Relaxed structures: CoPd

A uniaxial stress strained CoPd along [0001]. Positive strain is tensile. The atoms and the rest of the lattice relaxed, so that the only stress is the imposed one.

CoPd (P-6m2), -1.5% uniaxial strain along [0001], spin-polarized, relaxed in PBEsol (VASP):
{"group": "P-6m2", "cell": {"a": 2.663, "c": 4.123}, "sites": [["Co", "1a", 0, 0, 0], ["Pd", "1d", "1/3", "2/3", 0.5]]}

CoPd (P-6m2), -0.75% uniaxial strain along [0001], spin-polarized, relaxed in PBEsol (VASP):
{"group": "P-6m2", "cell": {"a": 2.658, "c": 4.155}, "sites": [["Co", "1a", 0, 0, 0], ["Pd", "1d", "1/3", "2/3", 0.5]]}

CoPd (P-6m2), +0.75% uniaxial strain along [0001], spin-polarized, relaxed in PBEsol (VASP):
{"group": "P-6m2", "cell": {"a": 2.648, "c": 4.218}, "sites": [["Co", "1a", 0, 0, 0], ["Pd", "1d", "1/3", "2/3", 0.5]]}

CoPd (P-6m2), +1.5% uniaxial strain along [0001], spin-polarized, relaxed in PBEsol (VASP):
{"group": "P-6m2", "cell": {"a": 2.643, "c": 4.249}, "sites": [["Co", "1a", 0, 0, 0], ["Pd", "1d", "1/3", "2/3", 0.5]]}

CoPd (P-6m2), +1.5% uniaxial strain along [0001], other dimensions held, spin-polarized, relaxed in PBEsol (VASP):
{"group": "P-6m2", "cell": {"a": 2.653, "c": 4.249}, "sites": [["Co", "1a", 0, 0, 0], ["Pd", "1d", "1/3", "2/3", 0.5]]}
